Crystal record: CaY2TiO6 (R3)

This crystal was derived from CaIn2TiO6 (R3) by replacing In by Y.

r2SCAN: meta-GGA DFT (our DFT code), gave the structure
G0W0@HSE06: many-body GW (VASP), at the r2SCAN geometry
PBEsol: plane-wave DFT (our DFT code), relaxed for itself

Computing times, on virtual CPUs of a shared Intel Xeon server
Method | k-points | One run
r2SCAN (our DFT code) | 5×5×5 | 98 s on 1 CPU
PBEsol (our DFT code) | 5×5×5 | 71 s on 1 CPU
MS-PBEl (VASP) | 5×5×5 | not given
r2SCAN+D3(BJ)-ATM (our DFT code) | 5×5×5 | 62 s on 1 CPU
HSE12 (VASP) | 3×3×3 | not given
HSE06 (our DFT code) | 3×3×3 | 2.1 min on 1 CPU
G0W0@HSE06 (VASP) | 3×3×3 | not given
evGW@r2SCAN (VASP) | 3×3×3 | not given
G0W0+BSE (VASP) | 5×5×5 | not given
One run is the wall time to compute the 10-atom cell from scratch, at fixed geometry with those k-points, plus any analysis of its bands, orbitals and charges, which differs between methods. The time of a method with +BSE in its name includes its semilocal bands and screening, but not the run whose gap it borrows.

The G0W0@HSE06 gap is rough, as its basis and k-mesh aren't fully converged.

Property | r2SCAN | G0W0@HSE06 | PBEsol
Band gap (eV) | 4.06 | 6.25 | 3.65
Formation energy (eV/atom) | −3.591 | n/a | −3.380
Volume per atom (Å³) | 13.17 | n/a | 12.96
Mean static permittivity | 18.3 | n/a | 19.3
Bulk modulus (GPa) | n/a | n/a | 137
Long-wavelength refractive index | 2.05 | n/a | 2.14

In r2SCAN the gap is nearly direct; the valence edge is mainly O p; the conduction edge is mainly Ti d. evGW@r2SCAN tends to overestimate gaps. The self-consistent evGW@r2SCAN in the program VASP gives a band gap of 7.06 eV. Excitons were added by the Bethe-Salpeter equation (G0W0+BSE, in VASP), on PBEsol bands moved rigidly to the gap of G0W0@HSE06. In tests, such excitons' binding energies lay up to 35% above those of published calculations. The ions are held still. In a polar crystal their screening weakens the real binding, at times severalfold if it is well under 1 eV. The equation's k-mesh and limited bands can put its refractive index 5% off, or 10% near the absorption edge. Too narrow a borrowed gap puts the excitons too low by as much, and an index too high. In G0W0+BSE, the lowest direct exciton's binding energy is 1.19 eV, the lowest bright exciton's energy is 5.29 eV and the mean refractive index at 589 nm is 2.04. The binding energy counts from the smallest direct gap, and that exciton is dark or weak.

At 0 K, r2SCAN finds no imaginary vibration at the zone centre.

The crystal is trigonal (R3). Its primitive cell in extended XYZ format, in Å:
10
Lattice="2.7974 1.6151 4.8565 -2.7974 1.6151 4.8565 0 -3.2302 4.8565" pbc="T T T"
O -1.02 -1.37 8.029
O -0.677 1.568 8.029
O 1.697 -0.198 8.029
O 0.756 -1.331 5.741
O -1.53 0.011 5.741
O 0.775 1.32 5.741
Ca 0 0 14.548
Ti 0 0 7.12
Y 0 0 11.332
Y 0 0 4.023

Ca has 6 O at 2.24 to 2.45 Å; Y has 6 O at 2.19 to 2.37 Å; Ti has 6 O at 1.93 to 2.06 Å.